Relaxed structures: Sr2CuO4

Films of Sr2CuO4 with (001) faces were cut to different thicknesses. Each has the bulk's composition, and bare surfaces. Indices refer to the conventional cell of the ordered crystal (I4/mmm). The in-plane lattice was held at the bulk's, and all atoms relaxed.

The (001) surface of Sr2CuO4 (I4/mmm), 12.1 Å film, relaxed in LDA (VASP):
14
Lattice="3.7923 0 0 0 3.7923 0 0 0 22.8247" pbc="T T F"
O 1.896 1.896 6.498
Sr 0 0 6.707
O 1.896 0 8.368
O 0 1.896 8.368
Cu 1.896 1.896 8.393
Sr 0 0 10.101
O 1.896 1.896 10.294
O 0 0 12.53
Sr 1.896 1.896 12.724
Cu 0 0 14.432
O 1.896 0 14.457
O 0 1.896 14.457
Sr 1.896 1.896 16.118
O 0 0 16.327

The (001) surface of Sr2CuO4 (I4/mmm), 18.1 Å film, relaxed in LDA (VASP):
21
Lattice="3.7923 0 0 0 3.7923 0 0 0 28.857" pbc="T T F"
O 1.896 1.896 6.494
Sr 0 0 6.702
O 1.896 0 8.365
O 0 1.896 8.365
Cu 1.896 1.896 8.389
Sr 0 0 10.099
O 1.896 1.896 10.289
O 0 0 12.528
Sr 1.896 1.896 12.724
Cu 0 0 14.429
O 1.896 0 14.429
O 0 1.896 14.429
Sr 1.896 1.896 16.133
O 0 0 16.329
O 1.896 1.896 18.568
Sr 0 0 18.759
O 1.896 0 20.492
O 0 1.896 20.492
Cu 1.896 1.896 20.469
Sr 0 0 22.155
O 1.896 1.896 22.363
